Computed properties of La3Si4Sn2 (C2/m)

La3Si4Sn2 was derived from La3Ga4Sn2 (C2/m) by replacing Ga by Si.

How was it computed?
Structure relaxed by r2SCAN in the program VASP. Relaxed separately: PBEsol (VASP) and the machine-learned potential PET-OMat-S.

Computing times, on virtual CPUs of a shared Intel Xeon server
Method | k-points | One run
r2SCAN (VASP) | 8×8×4 | 7.8 min on 16 CPUs
PBEsol (VASP) | 8×8×4 | 3.4 min on 4 CPUs
PET-OMat-S | n/a | under 1 s on 1 CPU
One run is the wall time to compute the 9-atom cell from scratch, at fixed geometry with those k-points, plus any analysis of its bands, orbitals and charges, which differs between methods.

The density of states is a broadened average over interpolated bands, and can be 20% or more from the value at the Fermi level itself.

What does the calculation predict?
Formation energy (eV/atom): r2SCAN gives −0.579, PBEsol gives −0.592, PET-OMat-S gives −0.548
Volume per atom (Å³): r2SCAN gives 24.95, PBEsol gives 23.94, PET-OMat-S gives 24.95
Bulk modulus (GPa): PET-OMat-S gives 61
Density of states at E_F (states/eV per atom): r2SCAN gives 0.53, PBEsol gives 0.56

It has no band gap in r2SCAN.

What is known of its stability?
At 0 K, PET-OMat-S finds it unstable, with imaginary vibration in a supercell of 36 atoms (down to 39i cm⁻¹).

Where are the atoms?
The crystal is monoclinic (C2/m). Its primitive cell in extended XYZ format, in Å:
9
Lattice="6.4248 0.1681 -0.1965 4.9574 4.0904 -0.1965 -1.7899 -0.6697 8.8878" pbc="T T T"
Si -0.268 -0.1 3.483
Si 9.861 3.689 5.011
Si 1.489 0.557 8.451
Si 8.103 3.032 0.043
Sn 2.965 1.109 6.178
Sn 6.627 2.479 2.317
La 0 0 0
La 3.336 1.248 2.744
La 6.256 2.341 5.751